Crystal record: YScGaAlN4 (P2/m)

YScGaAlN4 was modelled from YSc2AlN4 (P2/m; itself made from ScN by substitution) by replacing 50% of the Sc by Ga in an ordered pattern.

How was it computed?
VASP relaxed the cell in PBE, with PBE PAW potentials (N, Al, Sc_sv, Ga_d, Y_sv), a 520 eV cutoff, Gaussian smearing of 0.02 eV. That geometry also served for G0W0@PBEsol (VASP). A copy was also relaxed with the machine-learned potential PET-OMAD-S.

Computing times, on virtual CPUs of a shared server
Method | k-points | One run
PBE (VASP) | 5×7×5 | 3.1 min on 1 CPU
LAK (VASP) | 5×7×5 | 8.9 min on 1 CPU
HSE03 (VASP) | 3×4×3 | 13 min on 4 CPUs
G0W0@PBEsol (VASP) | 2×4×2 | 11 min on 12 CPUs
PET-OMAD-S | n/a | under 1 s on 1 CPU
One run is the wall time to compute the 8-atom cell from scratch, at fixed geometry with those k-points, plus any analysis of its bands, orbitals and charges, which differs between methods.

A machine-learned potential finds that this structure, once disturbed, distorts and gains at least 29 meV per atom. The G0W0@PBEsol gap is rough, as its k-mesh is coarse.

Where are the atoms?
The crystal is monoclinic (P2/m). Its primitive cell in POSCAR format:
YScGaAlN4
1.0
5.5456 0 0.1252
0 3.1807 0
-1.7315 0 5.2606
N Al Ga Sc Y
4 1 1 1 1
Direct
0.2117 0 0.7654
0.2923 0.5 0.3051
0.7077 0.5 0.6949
0.7883 0 0.2346
0.5 0 0.5
0 0 0
0 0.5 0.5
0.5 0.5 0

What does the calculation predict?
Property | Method and value
Band gap (eV) | PBE gives 0.73, G0W0@PBEsol gives 1.39
Formation energy (eV/atom) | PBE gives −0.995, PET-OMAD-S gives −1.155
Volume per atom (Å³) | PBE gives 11.68, PET-OMAD-S gives 11.26
Bulk modulus (GPa) | PBE gives 162, PET-OMAD-S gives 176
Harmonic-mean electron mass (m_e) | PBE gives 0.137
Harmonic-mean hole mass (m_e) | PBE gives 0.25

In PBE the gap is direct; the valence edge is mainly N p.

What is known of its stability?
At 0 K, PET-OMAD-S finds it unstable, with imaginary vibration at the zone centre (down to 143i cm⁻¹).